Relaxed structures: CsF2

The outermost plane of F on both faces of a (001) film of CsF2 was replaced by Cl or Br. The film has 9 atoms in its cell. They relaxed, at the in-plane lattice that an earlier step gave it.

A (001) film of CsF2, about 11 Å thick, relaxed in PBEsol (our DFT code):
9
Lattice="4.1508 0 0 0 4.1508 0 0 0 22.1639" pbc="T T F"
F 0 0 6.671
Cs 2.075 2.075 7.347
F 0 0 8.727
F 2.075 2.075 10.102
Cs 0 0 11.082
F 2.075 2.075 12.062
F 0 0 13.437
Cs 2.075 2.075 14.817
F 0 0 15.493

A (001) film of CsF2, about 11 Å thick, relaxed in r2SCAN (VASP):
9
Lattice="4.1508 0 0 0 4.1508 0 0 0 22.1639" pbc="T T F"
F 0 0 6.536
Cs 2.075 2.075 7.288
F 0 0 8.581
F 2.075 2.075 10.096
Cs 0 0 11.082
F 2.075 2.075 12.068
F 0 0 13.583
Cs 2.075 2.075 14.876
F 0 0 15.628

A (001) film of CsF2, about 11 Å thick, with Cl for the outermost F, relaxed in PBEsol (our DFT code) (doubtful):
9
Lattice="4.1508 0 0 0 4.1508 0 0 0 21.822" pbc="T T F"
Cl 0 0 4.917
F 0 0 6.926
Cs 2.075 2.075 6.946
F 2.075 2.075 9.562
Cs 0 0 10.911
F 2.075 2.075 12.26
F 0 0 14.896
Cs 2.075 2.075 14.876
Cl 0 0 16.904

A (001) film of CsF2, about 11 Å thick, with Cl for the outermost F, relaxed in r2SCAN (VASP):
9
Lattice="4.1508 0 0 0 4.1508 0 0 0 21.822" pbc="T T F"
Cl 0 0 4.709
F 0 0 6.73
Cs 2.075 2.075 6.871
F 2.075 2.075 9.535
Cs 0 0 10.911
F 2.075 2.075 12.287
Cs 2.075 2.075 14.951
F 0 0 15.092
Cl 0 0 17.113

A (001) film of CsF2, about 11 Å thick, with Br for the outermost F, relaxed in PBEsol (our DFT code) (doubtful):
9
Lattice="4.1508 0 0 0 4.1508 0 0 0 21.822" pbc="T T F"
Br 0 0 4.397
F 0 0 6.46
Cs 2.075 2.075 6.891
F 2.075 2.075 9.45
Cs 0 0 10.911
F 2.075 2.075 12.372
Cs 2.075 2.075 14.931
F 0 0 15.362
Br 0 0 17.425

A (001) film of CsF2, about 11 Å thick, with Br for the outermost F, relaxed in r2SCAN (VASP):
9
Lattice="4.1508 0 0 0 4.1508 0 0 0 21.822" pbc="T T F"
Br 0 0 4.191
F 0 0 6.266
Cs 2.075 2.075 6.825
F 2.075 2.075 9.429
Cs 0 0 10.911
F 2.075 2.075 12.393
Cs 2.075 2.075 14.997
F 0 0 15.556
Br 0 0 17.63
